PtPdSi (Amm2)

The starting structure is that of Pd2Si (P-62m), with 1/2 of the Pd replaced by Pt in one ordered arrangement.

How was it computed?
Structure relaxed by PBEsol in the program VASP. Relaxed separately: the machine-learned potential PET-MAD-S 1.6.

Computing times, on virtual CPUs of a shared server
Method | k-points | One run
PBEsol (VASP) | 8×5×5 | 4 min on 1 CPU
LAK (VASP) | 8×5×5 | 8.2 min on 2 CPUs
PET-MAD-S 1.6 | n/a | under 1 s on 1 CPU
One run is the wall time to compute the 9-atom cell from scratch, at fixed geometry with those k-points, plus any analysis of its bands, orbitals and charges, which differs between methods.

The density of states is a broadened average over interpolated bands, and can be 20% or more from the value at the Fermi level itself.

What does the calculation predict?
Method | Formation energy (eV/atom) | Volume per atom (Å³) | Bulk modulus (GPa) | Density of states at E_F (states/eV per atom)
PBEsol | −0.743 | 14.14 | n/a | 0.21
PET-MAD-S 1.6 | −0.703 | 14.40 | 186 | n/a

It has no band gap in PBEsol.

What is known of its stability?
At 0 K, PET-MAD-S 1.6 finds no imaginary vibration in a supercell of 72 atoms.

Where are the atoms?
Orthorhombic, Amm2 (No. 38), with a = 3.554 Å, b = 11.061 Å, c = 6.476 Å
Si 4d (0, 0.1631, 0.498), 2b (1/2, 0, 0.004)
Pd 2a (0, 0, 0.738), 4e (1/2, 0.3063, 0.302)
Pt 4d (0, 0.1363, 0.131), 2b (1/2, 0, 0.395)